Magnetic moments of Ti2Co12P7 (P-6)

The starting structure is Materials Project mp-867373.

Method
VASP relaxed the atoms and the lattice in PBE, with PBE PAW potentials (P, Ti_pv, Co), a 520 eV cutoff, Gaussian smearing of 0.1 eV and 4×4×8 k-points along the computed cell's own vectors. The spins are collinear and spin–orbit coupling is left out, so no moment has an orbital part. An atom's moment is the part within a sphere round it, so the atoms' moments needn't add up to the cell's. In a test, such moments on V to Ni lay typically 0.2 to 0.4 μB from measured ordered moments.

Computing times, on virtual CPUs of a shared server
Method | k-points | Work | Runs | Total CPU time
PBE (VASP) | 4×4×8 | 1 cell of 21 atoms, relaxed | 4 | 3.6 h
A total includes any relaxation, mostly from another method's geometry, and further runs for band edges, spin states, other properties or references, whose cells and meshes can differ.

The PBE formation energy is against the pure elements, each relaxed by the same method, and has no fitted corrections. In a test on known compounds, such values lay typically 0.05 eV per atom from measured enthalpies, and over 0.18 in one case of ten. It doesn't show whether the crystal is stable against other compounds.

Structure
The crystal is hexagonal, P-6 (No. 174), with a = 8.851 Å, c = 3.489 Å. These and the sites are of the conventional cell, and the computed one has 21 atoms.

Element | Site | Position | Spin moment in PBE (μB)
P | 3j | 0.2552, 0.0439, 0 | −0.01
P | 1f | 2/3, 1/3, 1/2 | −0.02
P | 3k | 0.0807, 0.6259, 1/2 | 0.00
Ti | 1b | 0, 0, 1/2 | 0.27
Ti | 1c | 1/3, 2/3, 0 | 0.19
Co | 3k | 0.1059, 0.3976, 1/2 | 0.34
Co | 3j | 0.2261, 0.2790, 0 | 0.29
Co | 3k | 0.3892, 0.2153, 1/2 | 0.36
Co | 3j | 0.5317, 0.0987, 0 | 0.79

Results
Net spin moment of the 21-atom cell: PBE gives 5.65 μB
Formation energy: PBE gives −0.732 eV/atom
Volume: PBE gives 11.27 Å³ per atom

In PBE the state given has parallel spins, and no gap or one of under 0.1 eV. Its spins started with sizes of 2.5 μB on Co. The crystal was first relaxed from a start with parallel spins, and two other patterns of signs were then tried at that geometry. Both ended with much the same moments as the first. An order that wasn't tried may lie lower. The relaxation kept the symmetry of the atoms and their starting spins. Any distortions of under 0.02 Å were then averaged out.